Crystal record: Cs4Cr2O5 (C2/c)

The starting structure is that of Rb4Fe2O5 (C2/c), with Fe replaced by Cr, and Rb replaced by Cs.

VASP relaxed the atoms and the lattice in PBE+U, with PBE PAW potentials (O, Cr_pv, Cs_sv), a 520 eV cutoff, Gaussian smearing of 0.05 eV, U = 3.7 eV on Cr d and 3×3×3 k-points along the computed cell's own vectors. r2SCAN was run once at that geometry, with no U, from the same starting spins. Its potential for Cr has the 3p shell in the core. The spins are collinear and spin–orbit coupling is left out, so no moment has an orbital part. An atom's moment is the part within a sphere round it, so the atoms' moments needn't add up to the cell's. In a test, such moments on V to Ni lay typically 0.2 to 0.4 μB from measured ordered moments. In a test, a search of spin orders like the one below ended with antiparallel spins for three in four known antiferromagnets, and with parallel ones for seven in eight ferromagnets.

Computing times, on virtual CPUs of a shared Intel Xeon server
Method | k-points | Work | Runs | Total CPU time
PBE+U (VASP) | 3×3×3 | 1 cell of 22 atoms, relaxed | 11 | 6.9 h
r2SCAN (VASP) | 3×3×3 | 1 cell of 22 atoms, fixed geometry | 1 | 73 min
A total includes any relaxation, mostly from another method's geometry, and further runs for band edges, spin states, other properties or references, whose cells and meshes can differ.

The PBE+U formation energy is against the pure elements, each relaxed by the same method but with no U on Cr. It includes the fitted corrections of Wang et al. (2021) that the Materials Project uses: −0.687 eV for each O and −1.999 eV for each Cr. In a test on known compounds, such values lay typically 0.05 eV per atom from measured enthalpies, and over 0.18 in one case of ten. It doesn't show whether the crystal is stable against other compounds.

The crystal is monoclinic (C2/c). Its 22-atom cell in extended XYZ format, in Å:
22
Lattice="3.8908 -9.0238 0.0068 3.8908 9.0238 0.0068 -1.8914 0 7.4994" pbc="T T T"
O 2.177 -1.589 0.368
O 4.46 -6.373 1.072
O 1.231 1.589 4.117
O 1.43 6.373 6.441
O 3.514 6.373 4.822
O 1.945 -4.512 0.003
O 4.659 -1.589 3.396
O 2.376 -6.373 2.691
O 3.713 1.589 7.145
O 1 4.512 3.753
Cr 4.289 -6.202 3.009
Cr 3.344 6.202 6.759
Cr 1.601 6.202 4.504
Cr 2.546 -6.202 0.754
Cs 2.472 -0.524 5.631
Cs 3.418 0.524 1.882
Cs 2.472 -8.559 5.631
Cs 3.418 8.559 1.882
Cs 4.802 -3.256 0.807
Cs 2.034 -3.256 2.956
Cs 3.856 3.256 4.556
Cs 1.088 3.256 6.706

Spin moments in μB, in the same order of atoms:
PBE+U: −0.03 0.00 −0.03 0.00 0.00 0.00 0.03 0.00 0.03 0.00 2.81 2.81 −2.81 −2.81 0.00 0.00 0.00 0.00 0.00 0.00 0.00 0.00
r2SCAN: −0.01 0.00 −0.01 0.00 0.00 0.00 0.01 0.00 0.01 0.00 2.64 2.64 −2.64 −2.64 0.00 0.00 0.00 0.00 0.00 0.00 0.00 0.00

Net spin moment of the 22-atom cell: PBE+U gives 0.00 μB, r2SCAN gives 0.00 μB
Formation energy: PBE+U gives −1.761 eV/atom
Volume: PBE+U gives 23.95 Å³ per atom

In PBE+U the state given has antiparallel spins that cancel, and a gap at the computed k-points. Its spins started with sizes of 4 μB on Cr. The crystal was first relaxed from a start with parallel spins, and two other patterns of signs were then tried at that geometry. The lower lay 16 meV per atom of Cr below the first state, so it was relaxed in its turn and is the one given. The first had parallel spins, with a net moment of 12.00 μB for this cell. An order that wasn't tried may lie lower. The relaxation kept the symmetry of the atoms and their starting spins. Any distortions of under 0.02 Å were then averaged out.